Relaxed structures: CaAu10Cu2

One point defect at a time was put into CaAu10Cu2: Cu vacancy; Cu-on-Au antisite (10-fold site); Au vacancy (12-fold site). The perfect cell has 26 atoms. Its lattice was held, and the atoms relaxed.

CaAu10Cu2 (P-1), relaxed in r2SCAN+D4:
{"group": "P-1", "cell": {"a": 5.36, "b": 6.948, "c": 7.246, "alpha": 81.8, "beta": 68.29, "gamma": 67.31}, "sites": [["Au", "1b", 0, 0, 0.5], ["Au", "1f", 0.5, 0, 0.5], ["Au", "2i", 0.0167, 0.6422, 0.3245], ["Au", "2i", 0.2864, 0.2215, 0.2052], ["Au", "2i", 0.3413, 0.6425, 0.6753], ["Au", "2i", 0.4917, 0.222, 0.7944], ["Ca", "1a", 0, 0, 0], ["Cu", "1c", 0, 0.5, 0], ["Cu", "1e", 0.5, 0.5, 0]]}

A neutral Cu vacancy in CaAu10Cu2 (P-1), 26-atom cell, relaxed in r2SCAN:
25
Lattice="2.6903 6.4295 -0.0002 -2.6903 -0.0002 6.7637 8.0709 -6.4295 0.0002" pbc="T T T"
Cu 4.035 -3.215 0
Ca 0 0 0
Ca 5.381 0 0
Cu 4.024 3.217 0.012
Au 8.117 -1.457 1.35
Au 2.684 -1.429 1.412
Au 8.087 1.405 1.368
Au 2.642 1.477 1.391
Au 8.082 -4.102 2.171
Au 5.399 -2.312 2.177
Au 5.378 2.279 2.178
Au 2.668 4.131 2.176
Au -1.345 0 3.382
Au 1.337 0.022 3.392
Au 4.035 0 3.382
Au 6.734 -0.022 3.372
Au 5.403 -4.131 4.588
Au 2.693 -2.279 4.586
Au 2.672 2.312 4.586
Au -0.012 4.102 4.593
Au 5.429 -1.478 5.373
Au -0.016 -1.405 5.396
Au 5.387 1.429 5.351
Au -0.046 1.457 5.414
Cu 4.047 -3.218 6.752

A neutral Cu vacancy in CaAu10Cu2 (P-1), 26-atom cell, relaxed in PBEsol:
25
Lattice="2.6617 6.4082 -0.0004 -2.6614 -0.0005 6.6585 7.9848 -6.4081 0.0008" pbc="T T T"
Cu 3.992 -3.204 0
Ca 0 0 0
Ca 5.323 0 0
Cu 3.978 3.211 0.013
Au 8.041 -1.466 1.334
Au 2.657 -1.427 1.4
Au 7.995 1.404 1.353
Au 2.607 1.487 1.383
Au 7.984 -4.086 2.181
Au 5.347 -2.316 2.181
Au 5.317 2.284 2.186
Au 2.651 4.115 2.189
Au -1.331 0 3.329
Au 1.324 0.027 3.348
Au 3.993 0 3.329
Au 6.661 -0.028 3.311
Au 5.334 -4.116 4.47
Au 2.669 -2.284 4.473
Au 2.638 2.315 4.478
Au 0.001 4.085 4.478
Au 5.378 -1.488 5.276
Au -0.01 -1.405 5.306
Au 5.328 1.427 5.259
Au -0.056 1.465 5.324
Cu 4.007 -3.212 6.646

A neutral Cu vacancy in CaAu10Cu2 (P-1), 26-atom cell, relaxed in r2SCAN+D4:
25
Lattice="2.6799 6.4105 0 -2.6799 0 6.7317 8.0396 -6.4105 0" pbc="T T T"
Cu 4.02 -3.205 0
Ca 0 0 0
Ca 5.36 0 0
Cu 4.007 3.209 0.012
Au 8.09 -1.454 1.342
Au 2.674 -1.423 1.407
Au 8.054 1.399 1.36
Au 2.628 1.475 1.385
Au 8.049 -4.09 2.165
Au 5.379 -2.308 2.174
Au 5.356 2.273 2.174
Au 2.66 4.12 2.17
Au -1.34 0 3.366
Au 1.332 0.024 3.379
Au 4.02 0 3.366
Au 6.708 -0.024 3.352
Au 5.38 -4.12 4.562
Au 2.684 -2.273 4.558
Au 2.661 2.308 4.558
Au -0.01 4.09 4.567
Au 5.412 -1.475 5.346
Au 5.366 1.423 5.325
Au -0.014 -1.399 5.371
Au -0.05 1.454 5.39
Cu 4.032 -3.209 6.72

A neutral Cu-on-Au antisite (10-fold site) in CaAu10Cu2 (P-1), 26-atom cell, relaxed in r2SCAN:
26
Lattice="2.6903 6.4295 -0.0002 -2.6903 -0.0002 6.7637 8.0709 -6.4295 0.0002" pbc="T T T"
Cu 6.726 -3.215 0
Cu 9.401 -3.206 0.011
Ca 0.006 -0.001 0.007
Cu 4.035 3.215 0
Au 2.691 -1.445 1.399
Au 8.006 -1.407 1.43
Au 2.692 1.443 1.403
Au 8.02 1.407 1.421
Au 8.044 -4.147 2.187
Au 5.411 -2.281 2.207
Au 5.426 2.261 2.214
Au 2.661 4.161 2.191
Au 4.13 -0.005 3.329
Au 1.345 0 3.382
Cu 6.726 0 3.382
Au 9.321 0.005 3.435
Au -0.045 4.168 4.549
Au 5.35 -4.148 4.557
Au 2.717 -2.282 4.577
Au 2.72 2.268 4.572
Au 5.432 -1.408 5.342
Au 5.445 1.407 5.333
Au -0.002 -1.443 5.361
Au -0.001 1.445 5.365
Cu 1.36 -3.223 6.753
Ca 2.684 0.001 6.756

A neutral Cu-on-Au antisite (10-fold site) in CaAu10Cu2 (P-1), 26-atom cell, relaxed in PBEsol:
26
Lattice="2.6617 6.4082 -0.0004 -2.6614 -0.0005 6.6585 7.9848 -6.4081 0.0008" pbc="T T T"
Cu 6.654 -3.204 0
Cu 9.298 -3.196 0.011
Ca 0.008 -0.001 0.012
Cu 3.992 3.204 0
Au 2.664 -1.447 1.386
Au 7.926 -1.402 1.41
Au 2.662 1.444 1.389
Au 7.935 1.409 1.408
Au 7.958 -4.119 2.197
Au 5.358 -2.282 2.212
Au 5.363 2.265 2.216
Au 2.631 4.135 2.2
Au 1.331 0 3.329
Au 4.082 -0.005 3.278
Cu 6.654 0 3.33
Au 9.226 0.005 3.381
Au 5.288 -4.126 4.448
Au -0.04 4.143 4.443
Au 2.689 -2.29 4.462
Au 2.693 2.273 4.458
Au 5.383 1.402 5.249
Au 0 -1.444 5.27
Au 5.373 -1.409 5.251
Au -0.003 1.446 5.272
Cu 1.348 -3.212 6.648
Ca 2.654 0 6.647

A neutral Cu-on-Au antisite (10-fold site) in CaAu10Cu2 (P-1), 26-atom cell, relaxed in r2SCAN+D4:
26
Lattice="2.6799 6.4105 0 -2.6799 0 6.7317 8.0396 -6.4105 0" pbc="T T T"
Cu 6.7 -3.205 0
Cu 9.364 -3.198 0.011
Ca 0.006 -0.001 0.008
Cu 4.02 3.205 0
Au 2.681 -1.439 1.392
Au 7.976 -1.402 1.423
Au 2.682 1.439 1.397
Au 7.988 1.402 1.414
Au 8.012 -4.135 2.184
Au 5.391 -2.276 2.204
Au 5.404 2.258 2.211
Au 2.651 4.148 2.188
Au 4.114 -0.005 3.313
Au 1.34 0 3.366
Cu 6.7 0 3.366
Au 9.285 0.005 3.419
Au 5.328 -4.135 4.527
Au 2.707 -2.276 4.548
Au 2.709 2.262 4.544
Au -0.044 4.153 4.521
Au -0.002 -1.439 5.335
Au 5.412 -1.402 5.318
Au -0.001 1.439 5.34
Au 5.423 1.402 5.309
Cu 1.356 -3.213 6.721
Ca 2.673 0.001 6.724

A neutral Au vacancy (12-fold site) in CaAu10Cu2 (P-1), 26-atom cell, relaxed in r2SCAN:
25
Lattice="2.6903 6.4295 -0.0002 -2.6903 -0.0002 6.7637 8.0709 -6.4295 0.0002" pbc="T T T"
Ca 5.386 0.016 0.023
Cu 1.369 3.221 0.035
Cu 4.003 3.23 0.035
Au 2.743 -1.312 1.265
Au 8.023 -1.417 1.401
Au 8.085 1.424 1.378
Au 2.688 1.474 1.373
Au 8.078 -4.148 2.188
Au 5.354 -2.305 2.203
Au 5.38 2.39 2.192
Au 2.699 4.171 2.213
Au -1.341 0.03 3.443
Au 1.321 -0.009 3.399
Au 4.029 0.032 3.377
Au 6.736 0.044 3.395
Au 5.595 -4.14 4.604
Au 2.714 -2.253 4.611
Au 2.444 2.182 4.647
Au -0.011 3.903 4.62
Au -0.033 -1.522 5.269
Au 5.423 -1.424 5.36
Au 5.374 1.457 5.351
Cu 4.066 -3.233 6.742
Cu 4.017 3.204 6.738
Ca 0.021 6.41 6.699

A neutral Au vacancy (12-fold site) in CaAu10Cu2 (P-1), 26-atom cell, relaxed in PBEsol:
25
Lattice="2.6617 6.4082 -0.0004 -2.6614 -0.0005 6.6585 7.9848 -6.4081 0.0008" pbc="T T T"
Ca 5.327 0.011 0.005
Cu 1.364 3.203 0.01
Cu 3.949 3.201 0.007
Au 2.689 -1.35 1.286
Au 2.653 1.446 1.338
Au 7.976 -1.43 1.412
Au 8.004 1.425 1.376
Au 8.005 -4.135 2.185
Au 5.304 -2.295 2.195
Au 5.309 2.355 2.181
Au 2.679 4.125 2.221
Au 3.986 0.027 3.32
Au 6.664 0.03 3.345
Au 1.307 0.003 3.358
Au -1.322 0.052 3.418
Au 5.487 -4.09 4.487
Au 2.688 -2.266 4.479
Au 2.453 2.214 4.511
Au -0.015 3.95 4.492
Au -0.02 -1.513 5.202
Au 5.349 -1.407 5.294
Au 5.315 1.461 5.263
Cu 4.019 -3.212 6.65
Ca 7.998 -0.015 6.605
Cu 3.975 3.189 6.641

A neutral Au vacancy (12-fold site) in CaAu10Cu2 (P-1), 26-atom cell, relaxed in r2SCAN+D4:
25
Lattice="2.6799 6.4105 0 -2.6799 0 6.7317 8.0396 -6.4105 0" pbc="T T T"
Ca 5.362 0.014 0.018
Cu 1.366 3.208 0.024
Cu 3.984 3.215 0.026
Au 2.724 -1.325 1.278
Au 2.674 1.451 1.339
Au 8.006 -1.415 1.4
Au 8.057 1.418 1.374
Au 8.053 -4.137 2.182
Au 5.339 -2.297 2.198
Au 5.352 2.372 2.188
Au 2.689 4.147 2.211
Au -1.335 0.036 3.439
Au 1.315 0.001 3.39
Au 4.012 0.036 3.358
Au 6.71 0.04 3.378
Au 5.559 -4.122 4.577
Au 2.702 -2.248 4.573
Au 2.446 2.191 4.617
Au -0.011 3.903 4.582
Au -0.029 -1.5 5.261
Au 5.397 -1.413 5.34
Au 5.352 1.455 5.325
Cu 4.048 -3.218 6.713
Cu 4.002 3.194 6.71
Ca 0.02 6.39 6.669
